Relaxed structures: W2S3Se

The amount of Cl in W2S3Se was varied, by putting it in place of one S atom (site 5 of 6) in cells of 36 and 12 atoms. In each cell the atoms and the lattice relaxed.

Cl substituting for S (site 5 of 6) in W2S3Se (P3m1), 5.56% Cl, spin-polarized, relaxed in PBE+D3(BJ) (VASP):
{"group": "P31m", "cell": {"a": 5.505, "c": 24.644}, "sites": [["Cl", "1a", 0, 0, 0.442], ["S", "1a", 0, 0, 0.8125], ["S", "1a", 0, 0, 0.9397], ["S", "2b", "1/3", "2/3", 0.4397], ["S", "2b", "1/3", "2/3", 0.8125], ["S", "2b", "1/3", "2/3", 0.9397], ["S", "3c", 0, 0.333, 0.1851], ["S", "3c", 0, 0.3333, 0.6946], ["S", "3c", 0, 0.3334, 0.0578], ["Se", "1a", 0, 0, 0.3061], ["Se", "2b", "1/3", "2/3", 0.3035], ["Se", "3c", 0, 0.3336, 0.561], ["W", "1a", 0, 0, 0.1214], ["W", "1a", 0, 0, 0.6315], ["W", "2b", "1/3", "2/3", 0.1215], ["W", "2b", "1/3", "2/3", 0.6315], ["W", "3c", 0, 0.3333, 0.8761], ["W", "3c", 0, 0.3426, 0.3754]]}

Cl substituting for S (site 5 of 6) in W2S3Se (P3m1), 16.7% Cl, relaxed in PBE+D3(BJ) (VASP):
12
Lattice="3.1694 0 0 -1.5847 -2.7447 0 0 0 -25.069" pbc="T T T"
S 0 -1.83 -23.551
W 1.585 -0.915 -21.982
S 0 -1.83 -20.412
S 1.585 -0.915 -17.506
W 0 -1.83 -15.948
Se 1.585 -0.915 -14.207
Cl 0 -1.83 -11.094
W 1.585 -0.915 -9.266
Se 0 -1.83 -7.553
S 1.585 -0.915 -4.535
W 0 -1.83 -2.965
S 1.585 -0.915 -1.394
